Relaxed structures: Ba2Sr8Mg

One point defect at a time was put into Ba2Sr8Mg: Sr vacancy (site 2 of 3); Ba vacancy. The perfect cell has 33 atoms. Its lattice was held, and the atoms relaxed.

Ba2Sr8Mg (P4/mmm), relaxed in r2SCAN:
{"group": "P4/mmm", "cell": {"a": 6.074, "c": 16.912}, "sites": [["Ba", "2g", 0, 0, 0.3072], ["Mg", "1a", 0, 0, 0], ["Sr", "2e", 0, 0.5, 0.5], ["Sr", "2h", 0.5, 0.5, 0.3123], ["Sr", "4i", 0, 0.5, 0.1197]]}

Ba2Sr8Mg (P4/mmm), relaxed in PBEsol:
{"group": "P4/mmm", "cell": {"a": 5.937, "c": 16.273}, "sites": [["Ba", "2g", 0, 0, 0.3091], ["Mg", "1a", 0, 0, 0], ["Sr", "2e", 0, 0.5, 0.5], ["Sr", "2h", 0.5, 0.5, 0.313], ["Sr", "4i", 0, 0.5, 0.1223]]}

A neutral Sr vacancy (site 2 of 3) in Ba2Sr8Mg (P4/mmm), 33-atom cell, relaxed in r2SCAN:
{"group": "Cmm2", "cell": {"a": 8.59, "b": 25.769, "c": 16.912}, "sites": [["Ba", "2a", 0, 0, 0.3072], ["Ba", "2a", 0, 0, 0.6906], ["Ba", "4e", 0, 0.3337, 0.6911], ["Ba", "4e", 0, 0.3404, 0.3075], ["Mg", "2a", 0, 0, 0.9998], ["Mg", "4e", 0, 0.334, 0.0021], ["Sr", "2b", 0, 0.5, 0.6884], ["Sr", "4c", 0.25, 0.25, 0.1227], ["Sr", "4c", 0.25, 0.25, 0.4982], ["Sr", "4c", 0.25, 0.25, 0.8816], ["Sr", "4e", 0, 0.1673, 0.6881], ["Sr", "4e", 0, 0.17, 0.3123], ["Sr", "8f", 0.2451, 0.0841, 0.1181], ["Sr", "8f", 0.2475, 0.0832, 0.5006], ["Sr", "8f", 0.2494, 0.4168, 0.8797]]}

A neutral Sr vacancy (site 2 of 3) in Ba2Sr8Mg (P4/mmm), 33-atom cell, relaxed in PBEsol:
{"group": "Cmm2", "cell": {"a": 8.397, "b": 25.191, "c": 16.273}, "sites": [["Ba", "2a", 0, 0, 0.3089], ["Ba", "2a", 0, 0, 0.6883], ["Ba", "4e", 0, 0.3338, 0.6893], ["Ba", "4e", 0, 0.3384, 0.3093], ["Mg", "2a", 0, 0, 0.0013], ["Mg", "4e", 0, 0.334, 0.0021], ["Sr", "2b", 0, 0.5, 0.6875], ["Sr", "4c", 0.25, 0.25, 0.1247], ["Sr", "4c", 0.25, 0.25, 0.4985], ["Sr", "4c", 0.25, 0.25, 0.8784], ["Sr", "4e", 0, 0.1668, 0.6867], ["Sr", "4e", 0, 0.1691, 0.3134], ["Sr", "8f", 0.2467, 0.0838, 0.1223], ["Sr", "8f", 0.2487, 0.083, 0.4993], ["Sr", "8f", 0.2499, 0.4168, 0.8775]]}

A neutral Ba vacancy in Ba2Sr8Mg (P4/mmm), 33-atom cell, relaxed in r2SCAN:
{"group": "Cmm2", "cell": {"a": 8.59, "b": 25.769, "c": 16.912}, "sites": [["Ba", "2a", 0, 0, 0.6946], ["Ba", "4e", 0, 0.3288, 0.3071], ["Ba", "4e", 0, 0.3331, 0.6921], ["Mg", "2a", 0, 0, 0.9969], ["Mg", "4e", 0, 0.3336, 0.0015], ["Sr", "2b", 0, 0.5, 0.3123], ["Sr", "2b", 0, 0.5, 0.6863], ["Sr", "4c", 0.25, 0.25, 0.1211], ["Sr", "4c", 0.25, 0.25, 0.4985], ["Sr", "4c", 0.25, 0.25, 0.8804], ["Sr", "4e", 0, 0.161, 0.3117], ["Sr", "4e", 0, 0.1661, 0.6865], ["Sr", "8f", 0.2486, 0.4173, 0.499], ["Sr", "8f", 0.2491, 0.4178, 0.1215], ["Sr", "8f", 0.2499, 0.4165, 0.8802]]}

A neutral Ba vacancy in Ba2Sr8Mg (P4/mmm), 33-atom cell, relaxed in PBEsol:
{"group": "Cmm2", "cell": {"a": 8.397, "b": 25.191, "c": 16.273}, "sites": [["Ba", "2a", 0, 0, 0.6922], ["Ba", "4e", 0, 0.3304, 0.3088], ["Ba", "4e", 0, 0.3333, 0.69], ["Mg", "2a", 0, 0, 0.9973], ["Mg", "4e", 0, 0.3339, 0.0021], ["Sr", "2b", 0, 0.5, 0.3134], ["Sr", "2b", 0, 0.5, 0.685], ["Sr", "4c", 0.25, 0.25, 0.1238], ["Sr", "4c", 0.25, 0.25, 0.4985], ["Sr", "4c", 0.25, 0.25, 0.8778], ["Sr", "4e", 0, 0.1628, 0.3128], ["Sr", "4e", 0, 0.166, 0.6855], ["Sr", "8f", 0.2496, 0.4174, 0.498], ["Sr", "8f", 0.2498, 0.4164, 0.8779], ["Sr", "8f", 0.2499, 0.0821, 0.1251]]}
